Relaxed structures: Li2AuSn2

In Li2AuSn2, one Au atom in 6 was replaced by Ag or Pt. All runs used one cell of 30 atoms, in which the atoms and the lattice relaxed.

Li2AuSn2 (Fddd), relaxed in r2SCAN:
{"group": "Fddd", "origin": 2, "cell": {"a": 6.447, "b": 6.477, "c": 19.876}, "sites": [["Au", "8a", 0.125, 0.125, 0.125], ["Li", "16g", 0.125, 0.125, 0.3017], ["Sn", "16g", 0.125, 0.125, 0.4522]]}

Li2AuSn2 (Fddd), relaxed in PBEsol:
{"group": "Fddd", "origin": 2, "cell": {"a": 6.426, "b": 6.465, "c": 19.621}, "sites": [["Au", "8a", 0.125, 0.125, 0.125], ["Li", "16g", 0.125, 0.125, 0.3001], ["Sn", "16g", 0.125, 0.125, 0.4515]]}

Li2AuSn2 (Fddd), relaxed in HSE06:
{"group": "Fddd", "origin": 2, "cell": {"a": 6.44, "b": 6.468, "c": 19.86}, "sites": [["Au", "8a", 0.125, 0.125, 0.125], ["Li", "16g", 0.125, 0.125, 0.3011], ["Sn", "16g", 0.125, 0.125, 0.4525]]}

Li2AuSn2 (Fddd), relaxed in HISS:
{"group": "Fddd", "origin": 2, "cell": {"a": 6.425, "b": 6.45, "c": 19.811}, "sites": [["Au", "8a", 0.125, 0.125, 0.125], ["Li", "16g", 0.125, 0.125, 0.3013], ["Sn", "16g", 0.125, 0.125, 0.4529]]}

Ag substituting for Au in Li2AuSn2 (Fddd), 1 in 6, relaxed in r2SCAN:
{"group": "F222", "cell": {"a": 6.476, "b": 19.338, "c": 19.918}, "sites": [["Ag", "4b", 0, 0, 0.5], ["Au", "4d", 0.25, 0.25, 0.75], ["Au", "8f", 0, 0.1669, 0], ["Au", "8i", 0.25, 0.0835, 0.25], ["Li", "8g", 0, 0, 0.3232], ["Li", "8h", 0.25, 0.25, 0.5733], ["Li", "16k", 0.0011, 0.1665, 0.823], ["Li", "16k", 0.2467, 0.0842, 0.0741], ["Sn", "8g", 0, 0, 0.1729], ["Sn", "8h", 0.25, 0.25, 0.0774], ["Sn", "16k", 0.0004, 0.1667, 0.6727], ["Sn", "16k", 0.2491, 0.0837, 0.9221]]}

Ag substituting for Au in Li2AuSn2 (Fddd), 1 in 6, relaxed in PBEsol:
{"group": "F222", "cell": {"a": 6.462, "b": 19.265, "c": 19.667}, "sites": [["Ag", "4b", 0, 0, 0.5], ["Au", "4d", 0.25, 0.25, 0.75], ["Au", "8f", 0, 0.1668, 0], ["Au", "8i", 0.25, 0.0835, 0.25], ["Li", "8g", 0, 0, 0.3247], ["Li", "8h", 0.25, 0.25, 0.5749], ["Li", "16k", 0.0011, 0.1665, 0.8247], ["Li", "16k", 0.2472, 0.084, 0.0755], ["Sn", "8g", 0, 0, 0.1735], ["Sn", "8h", 0.25, 0.25, 0.0767], ["Sn", "16k", 0.0005, 0.1666, 0.6734], ["Sn", "16k", 0.2495, 0.0835, 0.923]]}

Ag substituting for Au in Li2AuSn2 (Fddd), 1 in 6, relaxed in HSE06:
{"group": "F222", "cell": {"a": 6.469, "b": 19.313, "c": 19.925}, "sites": [["Ag", "4a", 0, 0, 0], ["Au", "4c", 0.25, 0.25, 0.25], ["Au", "8f", 0, 0.1669, 0.5], ["Au", "8i", 0.25, 0.0835, 0.75], ["Li", "8g", 0, 0, 0.1762], ["Li", "8h", 0.25, 0.25, 0.0739], ["Li", "16k", 0.0008, 0.1667, 0.3235], ["Li", "16k", 0.2467, 0.0841, 0.5747], ["Sn", "8g", 0, 0, 0.3273], ["Sn", "8h", 0.25, 0.25, 0.5777], ["Sn", "16k", 0.0003, 0.1667, 0.1724], ["Sn", "16k", 0.2486, 0.0838, 0.4216]]}

Ag substituting for Au in Li2AuSn2 (Fddd), 1 in 6, relaxed in HISS:
{"group": "F222", "cell": {"a": 6.449, "b": 19.28, "c": 19.889}, "sites": [["Ag", "4a", 0, 0, 0], ["Au", "4c", 0.25, 0.25, 0.25], ["Au", "8f", 0, 0.1669, 0.5], ["Au", "8i", 0.25, 0.0835, 0.75], ["Li", "8g", 0, 0, 0.1765], ["Li", "8h", 0.25, 0.25, 0.0737], ["Li", "16k", 0.0006, 0.1667, 0.3232], ["Li", "16k", 0.2469, 0.0841, 0.5744], ["Sn", "8g", 0, 0, 0.3277], ["Sn", "8h", 0.25, 0.25, 0.5781], ["Sn", "16k", 0.0004, 0.1667, 0.1721], ["Sn", "16k", 0.2483, 0.0839, 0.421]]}

Pt substituting for Au in Li2AuSn2 (Fddd), 1 in 6, relaxed in r2SCAN:
{"group": "F222", "cell": {"a": 6.47, "b": 19.358, "c": 19.678}, "sites": [["Au", "4d", 0.25, 0.25, 0.75], ["Au", "8f", 0, 0.1663, 0], ["Au", "8i", 0.25, 0.0832, 0.25], ["Li", "8g", 0, 0, 0.3248], ["Li", "8h", 0.25, 0.25, 0.5737], ["Li", "16k", 0.0033, 0.1655, 0.825], ["Li", "16k", 0.2484, 0.083, 0.4254], ["Pt", "4b", 0, 0, 0.5], ["Sn", "8g", 0, 0, 0.1726], ["Sn", "8h", 0.25, 0.25, 0.0773], ["Sn", "16k", 0.0005, 0.1665, 0.673], ["Sn", "16k", 0.243, 0.081, 0.5739]]}

Pt substituting for Au in Li2AuSn2 (Fddd), 1 in 6, relaxed in PBEsol:
{"group": "F222", "cell": {"a": 6.458, "b": 19.319, "c": 19.414}, "sites": [["Au", "4c", 0.25, 0.25, 0.25], ["Au", "8f", 0, 0.1664, 0.5], ["Au", "8i", 0.25, 0.0832, 0.75], ["Li", "8g", 0, 0, 0.1736], ["Li", "8h", 0.25, 0.25, 0.0753], ["Li", "16k", 0.0036, 0.1654, 0.3265], ["Li", "16k", 0.2483, 0.083, 0.9239], ["Pt", "4a", 0, 0, 0], ["Sn", "8g", 0, 0, 0.3267], ["Sn", "8h", 0.25, 0.25, 0.5767], ["Sn", "16k", 0.0004, 0.1666, 0.1737], ["Sn", "16k", 0.2434, 0.0812, 0.0734]]}

Pt substituting for Au in Li2AuSn2 (Fddd), 1 in 6, relaxed in HSE06:
{"group": "F222", "cell": {"a": 6.47, "b": 19.342, "c": 19.617}, "sites": [["Au", "4c", 0.25, 0.25, 0.25], ["Au", "8f", 0, 0.1663, 0.5], ["Au", "8i", 0.25, 0.0832, 0.75], ["Li", "8g", 0, 0, 0.1745], ["Li", "8h", 0.25, 0.25, 0.0744], ["Li", "16k", 0.0035, 0.1654, 0.3257], ["Li", "16k", 0.2479, 0.0829, 0.9247], ["Pt", "4a", 0, 0, 0], ["Sn", "8g", 0, 0, 0.3276], ["Sn", "8h", 0.25, 0.25, 0.5775], ["Sn", "16k", 0.0007, 0.1665, 0.1728], ["Sn", "16k", 0.2429, 0.0809, 0.0739]]}

Pt substituting for Au in Li2AuSn2 (Fddd), 1 in 6, relaxed in HISS:
{"group": "F222", "cell": {"a": 6.455, "b": 19.287, "c": 19.573}, "sites": [["Au", "4c", 0.25, 0.25, 0.25], ["Au", "8f", 0, 0.1663, 0.5], ["Au", "8i", 0.25, 0.0832, 0.75], ["Li", "8g", 0, 0, 0.1748], ["Li", "8h", 0.25, 0.25, 0.0742], ["Li", "16k", 0.0035, 0.1654, 0.3255], ["Li", "16k", 0.248, 0.0829, 0.9249], ["Pt", "4a", 0, 0, 0], ["Sn", "8g", 0, 0, 0.328], ["Sn", "8h", 0.25, 0.25, 0.5778], ["Sn", "16k", 0.0007, 0.1665, 0.1725], ["Sn", "16k", 0.2427, 0.0809, 0.0742]]}
